Crystal record: Zn8S3O2SeTe2 (Pmm2)

Zn8S3O2SeTe2 was derived from Cd8S5SeTe2 (Pmm2; itself made from CdS by substitution) by replacing 40% of the S by O in an ordered pattern, then replacing Cd by Zn.

Method
VASP relaxed the cell in PBEsol, with PBE PAW potentials (O, S, Zn, Se, Te), a 520 eV cutoff, Gaussian smearing of 0.1 eV. A copy was also relaxed with the machine-learned potential SevenNet-l3i5.

Computing times, on virtual CPUs of a shared Intel Xeon server
Method | k-points | One run
PBEsol (VASP) | 7×4×3 | 3.1 min on 4 CPUs
HSE06 (VASP) | 4×2×2 | 26 min on 16 CPUs
SevenNet-l3i5 | n/a | 1.1 s on 1 CPU
One run is the wall time to compute the 16-atom cell from scratch, at fixed geometry with those k-points, plus any analysis of its bands, orbitals and charges, which differs between methods.

The formation energy's elemental references include the S8 molecule. Optical values are for the mean permittivity over polarisations, from direct transitions, broadened by 0.1 eV or more, and lack excitons, local fields and phonons. They have a k-mesh of their own (10×6×4), which can leave them a few per cent off. Free electrons have Gaussian fillings of 0.2 eV here, and an assumed damping of 0.1 eV. In tests on transparent crystals, the index at 589 nm was typically 11% too high in PBEsol and 6% too high in r2SCAN. In tests on known metals, the reflectance of orange or red light was typically 5 points off, but up to 30 in coloured ones such as copper and gold. In tests on known crystals, the index and extinction at 193 nm were typically 0.1 off, and at times 0.6. The density of states is a broadened average over interpolated bands, and can be 20% or more from the value at the Fermi level itself.

Structure
The crystal is orthorhombic, Pmm2 (No. 25), with a = 3.794 Å, b = 7.675 Å, c = 10.691 Å. Its sites are S 2g (0, 0.252, 0.6290), 1d (1/2, 1/2, 0.8539); O 1c (1/2, 0, 0.8542), 1d (1/2, 1/2, 0.3966); Se 1c (1/2, 0, 0.3834); Zn 1a (0, 0, 0.9473), 2h (1/2, 0.290, 0.2852), 1a (0, 0, 0.5166), 1b (0, 1/2, 0.4959), 2h (1/2, 0.226, 0.7539), 1b (0, 1/2, 0.9721); Te 2g (0, 0.246, 0.1218).

Properties
Property | PBEsol | SevenNet-l3i5
Formation energy (eV/atom) | −0.697 | −0.724
Volume per atom (Å³) | 19.46 | 20.54
Reflectance at 589 nm (%) | 20.5 | n/a
Refractive index at 589 nm | 2.64 | n/a
Extinction coefficient at 193 nm | 2.18 | n/a
Bulk modulus (GPa) | n/a | 67
Density of states within 0.4 eV of E_F (states/eV per atom) | 0.12 | n/a

It has no band gap in PBEsol.

Stability
At 0 K, SevenNet-l3i5 finds no imaginary vibration in a supercell of 32 atoms.